Relaxed structures: MoSi2

A uniaxial stress strained MoSi2 along [001]. Positive strain is tensile. The atoms and the rest of the lattice relaxed, so that the only stress is the imposed one.

MoSi2 (I4/mmm), -2.4% uniaxial strain along [001], relaxed in PBE (VASP):
{"group": "I4/mmm", "cell": {"a": 3.231, "c": 7.685}, "sites": [["Mo", "2a", 0, 0, 0], ["Si", "4e", 0, 0, 0.3348]]}

MoSi2 (I4/mmm), -1.2% uniaxial strain along [001], relaxed in PBE (VASP):
{"group": "I4/mmm", "cell": {"a": 3.224, "c": 7.78}, "sites": [["Mo", "2a", 0, 0, 0], ["Si", "4e", 0, 0, 0.3349]]}

MoSi2 (I4/mmm), +1.2% uniaxial strain along [001], relaxed in PBE (VASP):
{"group": "I4/mmm", "cell": {"a": 3.211, "c": 7.969}, "sites": [["Mo", "2a", 0, 0, 0], ["Si", "4e", 0, 0, 0.3353]]}

MoSi2 (I4/mmm), +2.4% uniaxial strain along [001], relaxed in PBE (VASP):
{"group": "I4/mmm", "cell": {"a": 3.204, "c": 8.063}, "sites": [["Mo", "2a", 0, 0, 0], ["Si", "4e", 0, 0, 0.3356]]}

MoSi2 (I4/mmm), +2.4% uniaxial strain along [001], other dimensions held, relaxed in PBE (VASP):
{"group": "I4/mmm", "cell": {"a": 3.217, "c": 8.063}, "sites": [["Mo", "2a", 0, 0, 0], ["Si", "4e", 0, 0, 0.3357]]}
